Relaxed structures: Sc6Ir5Pt

Films of Sc6Ir5Pt with (010) faces were cut to different thicknesses. Each has the bulk's composition, and bare surfaces. Indices refer to the conventional cell of the ordered crystal (Cmmm). On the cubic axes of the simpler crystal in which Ir and Pt aren't told apart, (010) is of the type {110}. The in-plane lattice was held at the bulk's, and all atoms relaxed.

Sc6Ir5Pt (Cmmm), relaxed in PBEsol:
{"group": "Cmmm", "cell": {"a": 4.415, "b": 13.255, "c": 6.719}, "sites": [["Ir", "2b", 0, 0.5, 0], ["Ir", "4i", 0, 0.1664, 0], ["Ir", "4j", 0, 0.1663, 0.5], ["Pt", "2c", 0, 0.5, 0.5], ["Sc", "4k", 0, 0, 0.2455], ["Sc", "8n", 0, 0.3317, 0.2481]]}

Sc6Ir5Pt (Cmmm), relaxed in r2SCAN+SOC:
{"group": "Cmmm", "cell": {"a": 4.447, "b": 13.343, "c": 6.768}, "sites": [["Ir", "2b", 0, 0.5, 0], ["Ir", "4i", 0, 0.1664, 0], ["Ir", "4j", 0, 0.1664, 0.5], ["Pt", "2c", 0, 0.5, 0.5], ["Sc", "4k", 0, 0, 0.2456], ["Sc", "8n", 0, 0.3318, 0.248]]}

The (010) surface of Sc6Ir5Pt (Cmmm), 6.6 Å film, relaxed in r2SCAN:
12
Lattice="6.7618 0 0 0 4.4489 0 0 0 17.4612" pbc="T T F"
Sc 1.671 0 6.386
Sc 5.091 0 6.386
Ir 0 2.224 6.619
Ir 3.381 2.224 6.619
Ir 0 0 8.731
Pt 3.381 0 8.731
Sc 1.67 2.224 8.731
Sc 5.092 2.224 8.731
Ir 0 2.224 10.843
Ir 3.381 2.224 10.842
Sc 1.671 0 11.075
Sc 5.091 0 11.075

The (010) surface of Sc6Ir5Pt (Cmmm), 6.6 Å film, relaxed in PBEsol:
12
Lattice="6.7187 0 0 0 4.4151 0 0 0 17.4612" pbc="T T F"
Sc 1.661 0 6.402
Sc 5.058 0 6.402
Ir 0 2.208 6.638
Ir 3.359 2.208 6.639
Ir 0 0 8.731
Pt 3.359 0 8.731
Sc 1.66 2.208 8.731
Sc 5.059 2.208 8.731
Ir 0 2.208 10.824
Ir 3.359 2.208 10.822
Sc 1.661 0 11.059
Sc 5.058 0 11.059

The (010) surface of Sc6Ir5Pt (Cmmm), 6.6 Å film, relaxed in r2SCAN+SOC:
12
Lattice="6.7678 0 0 0 4.4469 0 0 0 17.4612" pbc="T T F"
Sc 1.674 0 6.388
Sc 5.094 0 6.388
Ir 0 2.223 6.625
Ir 3.384 2.223 6.622
Ir 0 0 8.731
Pt 3.384 0 8.731
Sc 1.674 2.223 8.731
Sc 5.094 2.223 8.731
Ir 0 2.223 10.837
Ir 3.384 2.223 10.839
Sc 1.674 0 11.073
Sc 5.094 0 11.073

The (010) surface of Sc6Ir5Pt (Cmmm), 13.3 Å film, relaxed in r2SCAN:
24
Lattice="6.7618 0 0 0 4.4489 0 0 0 24.0888" pbc="T T F"
Sc 1.685 0 6.34
Sc 5.077 0 6.34
Ir 0 2.224 6.623
Ir 3.381 2.224 6.628
Ir 0 0 8.689
Pt 3.381 0 8.699
Sc 1.668 2.224 8.683
Sc 5.093 2.224 8.683
Sc 1.681 0 10.937
Sc 5.081 0 10.937
Ir 0 2.224 10.941
Ir 3.381 2.224 10.944
Ir 0 0 13.148
Ir 3.381 0 13.145
Sc 1.681 2.224 13.152
Sc 5.081 2.224 13.152
Sc 1.668 0 15.406
Sc 5.093 0 15.406
Ir 0 2.224 15.4
Pt 3.381 2.224 15.389
Ir 0 0 17.465
Ir 3.381 0 17.461
Sc 1.685 2.224 17.749
Sc 5.077 2.224 17.749

The (010) surface of Sc6Ir5Pt (Cmmm), 13.3 Å film, relaxed in PBEsol:
24
Lattice="6.7187 0 0 0 4.4151 0 0 0 24.0888" pbc="T T F"
Sc 1.673 0 6.385
Sc 5.046 0 6.385
Ir 0 2.208 6.672
Ir 3.359 2.208 6.68
Ir 0 0 8.713
Pt 3.359 0 8.722
Sc 1.658 2.208 8.714
Sc 5.061 2.208 8.714
Sc 1.671 0 10.945
Sc 5.048 0 10.945
Ir 0 2.208 10.95
Ir 3.359 2.208 10.952
Ir 0 0 13.139
Ir 3.359 0 13.137
Sc 1.671 2.208 13.143
Sc 5.048 2.208 13.143
Sc 1.658 0 15.375
Sc 5.061 0 15.375
Ir 0 2.208 15.376
Pt 3.359 2.208 15.367
Ir 0 0 17.417
Ir 3.359 0 17.409
Sc 1.673 2.208 17.704
Sc 5.046 2.208 17.704

The (010) surface of Sc6Ir5Pt (Cmmm), 13.3 Å film, relaxed in r2SCAN+SOC:
24
Lattice="6.7678 0 0 0 4.4469 0 0 0 24.0888" pbc="T T F"
Sc 1.686 0 6.341
Sc 5.082 0 6.341
Ir 0 2.223 6.627
Ir 3.384 2.223 6.633
Ir 0 0 8.69
Pt 3.384 0 8.701
Sc 1.67 2.223 8.686
Sc 5.097 2.223 8.686
Sc 1.682 0 10.934
Sc 5.086 0 10.934
Ir 0 2.223 10.942
Ir 3.384 2.223 10.946
Ir 0 0 13.147
Ir 3.384 0 13.143
Sc 1.682 2.223 13.154
Sc 5.086 2.223 13.154
Sc 1.67 0 15.403
Sc 5.097 0 15.403
Ir 0 2.223 15.399
Pt 3.384 2.223 15.388
Ir 0 0 17.461
Ir 3.384 0 17.456
Sc 1.686 2.223 17.748
Sc 5.082 2.223 17.748

The (010) surface of Sc6Ir5Pt (Cmmm), 19.9 Å film, relaxed in r2SCAN:
36
Lattice="6.7618 0 0 0 4.4489 0 0 0 30.7164" pbc="T T F"
Sc 1.684 0 6.32
Sc 5.078 0 6.32
Ir 0 2.224 6.607
Ir 3.381 2.224 6.615
Ir 0 0 8.677
Pt 3.381 0 8.684
Sc 1.667 2.224 8.663
Sc 5.094 2.224 8.663
Sc 1.679 0 10.908
Sc 5.083 0 10.908
Ir 0 2.224 10.92
Ir 3.381 2.224 10.926
Ir 0 0 13.137
Ir 3.381 0 13.14
Sc 1.68 2.224 13.104
Sc 5.082 2.224 13.104
Sc 1.662 0 15.358
Sc 5.1 0 15.358
Ir 0 2.224 15.358
Pt 3.381 2.224 15.358
Ir 0 0 17.579
Ir 3.381 0 17.577
Sc 1.68 2.224 17.612
Sc 5.082 2.224 17.612
Sc 1.679 0 19.808
Sc 5.083 0 19.808
Ir 0 2.224 19.797
Ir 3.381 2.224 19.791
Ir 0 0 22.039
Pt 3.381 0 22.033
Sc 1.667 2.224 22.054
Sc 5.094 2.224 22.054
Ir 0 2.224 24.11
Ir 3.381 2.224 24.101
Sc 1.684 0 24.396
Sc 5.078 0 24.396

The (010) surface of Sc6Ir5Pt (Cmmm), 19.9 Å film, relaxed in PBEsol:
36
Lattice="6.7187 0 0 0 4.4151 0 0 0 30.7164" pbc="T T F"
Sc 1.671 0 6.387
Sc 5.047 0 6.387
Ir 0 2.208 6.679
Ir 3.359 2.208 6.689
Ir 0 0 8.727
Pt 3.359 0 8.73
Sc 1.657 2.208 8.717
Sc 5.062 2.208 8.717
Sc 1.669 0 10.941
Sc 5.05 0 10.941
Ir 0 2.208 10.955
Ir 3.359 2.208 10.959
Sc 1.67 2.208 13.122
Sc 5.049 2.208 13.122
Ir 0 0 13.154
Ir 3.359 0 13.157
Sc 1.652 0 15.358
Sc 5.067 0 15.358
Ir 0 2.208 15.358
Pt 3.359 2.208 15.358
Ir 0 0 17.562
Ir 3.359 0 17.559
Sc 1.67 2.208 17.595
Sc 5.049 2.208 17.595
Sc 1.669 0 19.775
Sc 5.05 0 19.775
Ir 0 2.208 19.761
Ir 3.359 2.208 19.757
Ir 0 0 21.99
Pt 3.359 0 21.986
Sc 1.657 2.208 22
Sc 5.062 2.208 22
Ir 0 2.208 24.038
Ir 3.359 2.208 24.027
Sc 1.671 0 24.329
Sc 5.047 0 24.329

The (010) surface of Sc6Ir5Pt (Cmmm), 19.9 Å film, relaxed in r2SCAN+SOC:
36
Lattice="6.7678 0 0 0 4.4469 0 0 0 30.7164" pbc="T T F"
Sc 1.688 0 6.32
Sc 5.08 0 6.32
Ir 0 2.223 6.608
Ir 3.384 2.223 6.615
Ir 0 0 8.676
Pt 3.384 0 8.683
Sc 1.67 2.223 8.663
Sc 5.098 2.223 8.663
Sc 1.681 0 10.906
Sc 5.087 0 10.906
Ir 0 2.223 10.921
Ir 3.384 2.223 10.927
Ir 0 0 13.138
Ir 3.384 0 13.141
Sc 1.682 2.223 13.107
Sc 5.086 2.223 13.107
Sc 1.665 0 15.358
Sc 5.103 0 15.358
Ir 0 2.223 15.358
Pt 3.384 2.223 15.358
Ir 0 0 17.579
Ir 3.384 0 17.575
Sc 1.682 2.223 17.609
Sc 5.086 2.223 17.609
Sc 1.681 0 19.81
Sc 5.087 0 19.81
Ir 0 2.223 19.796
Ir 3.384 2.223 19.789
Ir 0 0 22.04
Pt 3.384 0 22.033
Sc 1.67 2.223 22.054
Sc 5.098 2.223 22.054
Ir 0 2.223 24.109
Ir 3.384 2.223 24.101
Sc 1.688 0 24.397
Sc 5.08 0 24.397
